Relaxed structures: InAlPBi

In InAlPBi, every Al atom was replaced by B or Ga. Each began in the structure of InAlPBi, and the atoms and the lattice relaxed within its symmetry.

InGaPBi (Pmm2), held on the lattice of InAlPBi, relaxed in PBE (Quantum ESPRESSO):
{"group": "Pmm2", "cell": {"a": 4.281, "b": 4.404, "c": 6.229}, "sites": [["Bi", "1b", 0, 0.5, 0.2285], ["Ga", "1a", 0, 0, 0.9692], ["In", "1d", 0.5, 0.5, 0.5369], ["P", "1c", 0.5, 0, 0.7653]]}
